Relaxed structures: CoSbO4

Biaxial strain was applied to CoSbO4 in the (100) plane. Positive strain is tensile. Indices refer to the conventional cell of the ordered crystal (I-4m2). The atoms and the rest of the lattice relaxed, so that the only stress is the imposed one.

CoSbO4 (I-4m2), -1.6% biaxial strain in the (100) plane, spin-polarized, relaxed in PBE (VASP):
{"group": "Imm2", "cell": {"a": 3.857, "b": 3.948, "c": 9.191}, "sites": [["Co", "2b", 0, 0.5, 0.0007], ["O", "2a", 0, 0, 0.0335], ["O", "2a", 0, 0, 0.4659], ["O", "2b", 0, 0.5, 0.2058], ["O", "2b", 0, 0.5, 0.7959], ["Sb", "2a", 0, 0, 0.2483]]}

CoSbO4 (I-4m2), -0.8% biaxial strain in the (100) plane, spin-polarized, relaxed in PBE (VASP):
{"group": "Imm2", "cell": {"a": 3.888, "b": 3.933, "c": 9.265}, "sites": [["Co", "2b", 0, 0.5, 0.0003], ["O", "2a", 0, 0, 0.0349], ["O", "2a", 0, 0, 0.4649], ["O", "2b", 0, 0.5, 0.2044], ["O", "2b", 0, 0.5, 0.7964], ["Sb", "2a", 0, 0, 0.2492]]}

CoSbO4 (I-4m2), +0.8% biaxial strain in the (100) plane, spin-polarized, relaxed in PBE (VASP):
{"group": "Imm2", "cell": {"a": 3.906, "b": 3.951, "c": 9.415}, "sites": [["Co", "2a", 0, 0, 0.0002], ["O", "2a", 0, 0, 0.2023], ["O", "2a", 0, 0, 0.7984], ["O", "2b", 0, 0.5, 0.0372], ["O", "2b", 0, 0.5, 0.4627], ["Sb", "2b", 0, 0.5, 0.2492]]}

CoSbO4 (I-4m2), +1.6% biaxial strain in the (100) plane, spin-polarized, relaxed in PBE (VASP):
{"group": "Imm2", "cell": {"a": 3.892, "b": 3.982, "c": 9.489}, "sites": [["Co", "2a", 0, 0, 0.0005], ["O", "2a", 0, 0, 0.2014], ["O", "2a", 0, 0, 0.7997], ["O", "2b", 0, 0.5, 0.0383], ["O", "2b", 0, 0.5, 0.4616], ["Sb", "2b", 0, 0.5, 0.2485]]}

CoSbO4 (I-4m2), +1.6% biaxial strain in the (100) plane, other dimensions held, spin-polarized, relaxed in PBE (VASP):
{"group": "Imm2", "cell": {"a": 3.919, "b": 3.982, "c": 9.489}, "sites": [["Co", "2a", 0, 0, 0.0003], ["O", "2a", 0, 0, 0.2013], ["O", "2a", 0, 0, 0.7994], ["O", "2b", 0, 0.5, 0.0383], ["O", "2b", 0, 0.5, 0.4616], ["Sb", "2b", 0, 0.5, 0.249]]}
